Crystal record: RbNiGeO4 (Pna21)

The starting structure is that of CsAlSiO4 (Pna21), with Al replaced by Ni, Cs replaced by Rb, and Si replaced by Ge.

VASP relaxed the atoms and the lattice in PBE+U, with PBE PAW potentials (O, Ni_pv, Ge_d, Rb_sv), a 520 eV cutoff, Gaussian smearing of 0.05 eV, U = 6.2 eV on Ni d and 3×3×4 k-points along the computed cell's own vectors. r2SCAN was run once at that geometry, with no U, from the same starting spins. The spins are collinear and spin–orbit coupling is left out, so no moment has an orbital part. An atom's moment is the part within a sphere round it, so the atoms' moments needn't add up to the cell's. In a test, such moments on V to Ni lay typically 0.2 to 0.4 μB from measured ordered moments. In a test, a search of spin orders like the one below ended with antiparallel spins for three in four known antiferromagnets, and with parallel ones for seven in eight ferromagnets.

Computing times, on virtual CPUs of a shared server
Method | k-points | Work | Runs | Total CPU time
PBE+U (VASP) | 3×3×4 | 1 cell of 28 atoms, relaxed | 12 | 13 h
r2SCAN (VASP) | 3×3×4 | 1 cell of 28 atoms, fixed geometry | 1 | 87 min
A total includes any relaxation, mostly from another method's geometry, and further runs for band edges, spin states, other properties or references, whose cells and meshes can differ.

A machine-learned potential finds that the relaxed structure, once disturbed, distorts and gains about 17 meV per atom or more. The PBE+U formation energy is against the pure elements, each relaxed by the same method but with no U on Ni. It includes the fitted corrections of Wang et al. (2021) that the Materials Project uses: −0.687 eV for each O and −2.541 eV for each Ni. In a test on known compounds, such values lay typically 0.05 eV per atom from measured enthalpies, and over 0.18 in one case of ten. It doesn't show whether the crystal is stable against other compounds.

Net spin moment of the 28-atom cell: PBE+U gives 12.00 μB, r2SCAN gives 12.00 μB
Formation energy: PBE+U gives −1.667 eV/atom
Volume: PBE+U gives 16.95 Å³ per atom

In PBE+U the state given has parallel spins, and a gap at the computed k-points. Its spins started with sizes of 1 μB on Ni. The crystal was first relaxed from a start with parallel spins, and two other patterns of signs were then tried at that geometry. The first state is the one given. The nearest other had antiparallel spins that cancel, and lay within 1 meV per atom of Ni of it, above or below. So small a difference leaves the true order open. The relaxation kept the symmetry of the atoms and their starting spins. Any distortions of under 0.02 Å were then averaged out.

The crystal is orthorhombic (Pna21). Its 28-atom cell in POSCAR format:
RbNiGeO4
1.0
8.9471 0 0
0 9.4595 0
0 0 5.6089
O Ni Ge Rb
16 4 4 4
Direct
0.505 0.4327 0.949
0.495 0.5673 0.449
0.995 0.9327 0.449
0.005 0.0673 0.949
0.7777 0.4473 0.7147
0.2223 0.5527 0.2147
0.7223 0.9473 0.2147
0.2777 0.0527 0.7147
0.7722 0.5501 0.2013
0.2278 0.4499 0.7013
0.7278 0.0501 0.7013
0.2722 0.9499 0.2013
0.7462 0.2534 0.1271
0.2538 0.7466 0.6271
0.7538 0.7534 0.6271
0.2462 0.2466 0.1271
0.8054 0.0802 0.0075
0.1946 0.9198 0.5075
0.6946 0.5802 0.5075
0.3054 0.4198 0.0075
0.6993 0.4203 0.0035
0.3007 0.5797 0.5035
0.8007 0.9203 0.5035
0.1993 0.0797 0.0035
0.9993 0.2811 0.4899
0.0007 0.7189 0.9899
0.5007 0.7811 0.9899
0.4993 0.2189 0.4899

Spin moments in μB, in the same order of atoms:
PBE+U: 0.18 0.18 0.18 0.18 0.19 0.19 0.19 0.19 0.17 0.17 0.17 0.17 0.17 0.17 0.17 0.17 2.11 2.11 2.11 2.11 0.04 0.04 0.04 0.04 0.00 0.00 0.00 0.00
r2SCAN: 0.21 0.21 0.21 0.21 0.22 0.22 0.22 0.22 0.21 0.21 0.21 0.21 0.20 0.20 0.20 0.20 1.97 1.97 1.97 1.97 0.03 0.03 0.03 0.03 0.00 0.00 0.00 0.00